Crystal record: SrCuHfO4 (I4mm)

SrCuHfO4 was derived from BaCuHfO4 (I4mm; itself made from La2CuO4 by substitution) by replacing Ba by Sr.

Method
We optimised the atoms and lattice with plane-wave PBEsol in VASP, keeping the symmetry. For comparison we relaxed it with the machine-learned potential MACE-MPA-0.

Computing times, on virtual CPUs of a shared server
Method | k-points | One run
PBEsol (VASP) | 11×11×11 | 2.1 min on 2 CPUs
MACE-MPA-0 | n/a | under 1 s on 1 CPU
One run is the wall time to compute the 7-atom cell from scratch, at fixed geometry with those k-points, plus any analysis of its bands, orbitals and charges, which differs between methods.

A machine-learned potential finds that this structure, once disturbed, distorts and gains at least 63 meV per atom. The density of states is a broadened average over interpolated bands, and can be 20% or more from the value at the Fermi level itself.

Structure
The crystal is tetragonal (I4mm). Its primitive cell in extended XYZ format, in Å:
7
Lattice="0 -3.7563 0 -3.7563 0 0 1.8781 -1.8781 -6.0241" pbc="T T T"
O -1.878 -3.756 -0.179
O 0 -1.878 -0.179
O -1.878 -3.756 -2.733
O 0 -1.878 -2.733
Cu 0 -3.756 -0.146
Sr 0 -3.756 -4.262
Hf -1.878 -1.878 -1.818

Properties
Property | PBEsol | MACE-MPA-0
Formation energy (eV/atom) | −2.481 | −2.519
Volume per atom (Å³) | 12.14 | 12.71
Density of states at E_F (states/eV per atom) | 0.09 | n/a

It has no band gap in PBEsol, and the states at the Fermi level are mainly Cu d and O p.

Stability
At 0 K, MACE-MPA-0 finds a vibration that is very soft or unstable.